Monoclinic HfRu2NbO8 from first principles

HfRu2NbO8 was derived from HfRu2IrO8 (P2/m; itself made from RuO2 by substitution) by replacing Ir by Nb.

VASP relaxed the cell in PBEsol, with PBE PAW potentials (O, Nb_sv, Ru_pv, Hf_pv), a 520 eV cutoff, Gaussian smearing of 0.1 eV. That geometry also served for LAK (VASP). A copy was also relaxed with the machine-learned potential SevenNet-l3i5.

Computing times, on virtual CPUs of a shared server
Method | k-points | One run
PBEsol (VASP) | 7×10×4 | 4.6 min on 8 CPUs
LAK (VASP) | 7×10×4 | 7.6 min on 16 CPUs
SevenNet-l3i5 | n/a | 1 s on 1 CPU
One run is the wall time to compute the 12-atom cell from scratch, at fixed geometry with those k-points, plus any analysis of its bands, orbitals and charges, which differs between methods.

PBEsol often misses the gap of magnetic compounds like this one. The spins were started parallel, and another order may lie lower.

{"space_group": "P2/m (No. 10)", "abc_angstrom": [4.644, 3.131, 9.268], "angles": [90, 90.55, 90], "sites": [["O", "2n", 0.806, 0.5, 0.0954], ["O", "2n", 0.1978, 0.5, 0.3981], ["O", "2m", 0.3181, 0, 0.6614], ["O", "2m", 0.3073, 0, 0.1513], ["Ru", "2n", 0.4971, 0.5, 0.2484], ["Hf", "1c", 0, 0, 0.5], ["Nb", "1a", 0, 0, 0]]}

At 0 K, SevenNet-l3i5 finds a vibration that is very soft or unstable.

Property | Method and value
Formation energy (eV/atom) | PBEsol gives −2.084
Spin moment per atom (μB) | PBEsol gives 0.05, LAK gives 0.25
Volume per atom (Å³) | PBEsol gives 11.23, SevenNet-l3i5 gives 11.67
Bulk modulus (GPa) | SevenNet-l3i5 gives 234

It has no band gap in PBEsol, and the states at the Fermi level are mainly Ru d. With 9×13×5 k-points in place of 7×10×4, PBEsol gives a spin moment per atom of 0.02 μB.